Relaxed structures: Ag4Cl2IBr

In Ag4Cl2IBr, every Ag atom was replaced by Li, Cu or Au. Each began in the structure of Ag4Cl2IBr, and the atoms and the lattice relaxed within its symmetry.

Ag4Cl2IBr (I-4), relaxed in HSE06 (VASP):
{"group": "I-4", "cell": {"a": 6.229, "c": 12.585}, "sites": [["Ag", "8g", 0.2301, 0.2562, 0.6222], ["Br", "2a", 0, 0, 0], ["Cl", "2b", 0, 0, 0.5], ["Cl", "2d", 0, 0.5, 0.75], ["I", "2c", 0, 0.5, 0.25]]}

Ag4Cl2IBr (I-4), relaxed in LDA (SIESTA):
{"group": "I-4", "cell": {"a": 5.983, "c": 12.244}, "sites": [["Ag", "8g", 0.2241, 0.2593, 0.6208], ["Br", "2a", 0, 0, 0], ["Cl", "2b", 0, 0, 0.5], ["Cl", "2d", 0, 0.5, 0.75], ["I", "2c", 0, 0.5, 0.25]]}

Li4Cl2IBr (I-4), relaxed in PBEsol (GPAW):
{"group": "I-4", "cell": {"a": 5.812, "c": 11.45}, "sites": [["Br", "2a", 0, 0, 0], ["Cl", "2b", 0, 0, 0.5], ["Cl", "2d", 0, 0.5, 0.75], ["I", "2c", 0, 0.5, 0.25], ["Li", "8g", 0.2123, 0.7352, 0.6183]]}

Li4Cl2IBr (I-4), relaxed in r2SCAN (VASP):
{"group": "I-4", "cell": {"a": 5.801, "c": 11.48}, "sites": [["Br", "2a", 0, 0, 0], ["Cl", "2b", 0, 0, 0.5], ["Cl", "2d", 0, 0.5, 0.75], ["I", "2c", 0, 0.5, 0.25], ["Li", "8g", 0.2128, 0.2643, 0.6184]]}

Li4Cl2IBr (I-4), relaxed in LDA (SIESTA):
{"group": "I-4", "cell": {"a": 5.711, "c": 11.299}, "sites": [["Br", "2a", 0, 0, 0], ["Cl", "2b", 0, 0, 0.5], ["Cl", "2d", 0, 0.5, 0.75], ["I", "2c", 0, 0.5, 0.25], ["Li", "8g", 0.2114, 0.2651, 0.6184]]}

Cu4Cl2IBr (I-4), relaxed in PBEsol (GPAW):
{"group": "I-4", "cell": {"a": 5.53, "c": 11.191}, "sites": [["Br", "2b", 0, 0, 0.5], ["Cl", "2a", 0, 0, 0], ["Cl", "2c", 0, 0.5, 0.25], ["Cu", "8g", 0.2191, 0.2592, 0.1207], ["I", "2d", 0, 0.5, 0.75]]}

Cu4Cl2IBr (I-4), relaxed in r2SCAN (VASP):
{"group": "I-4", "cell": {"a": 5.58, "c": 11.295}, "sites": [["Br", "2a", 0, 0, 0], ["Cl", "2b", 0, 0, 0.5], ["Cl", "2d", 0, 0.5, 0.75], ["Cu", "8g", 0.2213, 0.2575, 0.6216], ["I", "2c", 0, 0.5, 0.25]]}

Cu4Cl2IBr (I-4), relaxed in LDA (SIESTA):
{"group": "I-4", "cell": {"a": 5.468, "c": 11.115}, "sites": [["Br", "2a", 0, 0, 0], ["Cl", "2b", 0, 0, 0.5], ["Cl", "2d", 0, 0.5, 0.75], ["Cu", "8g", 0.2152, 0.2616, 0.6197], ["I", "2c", 0, 0.5, 0.25]]}
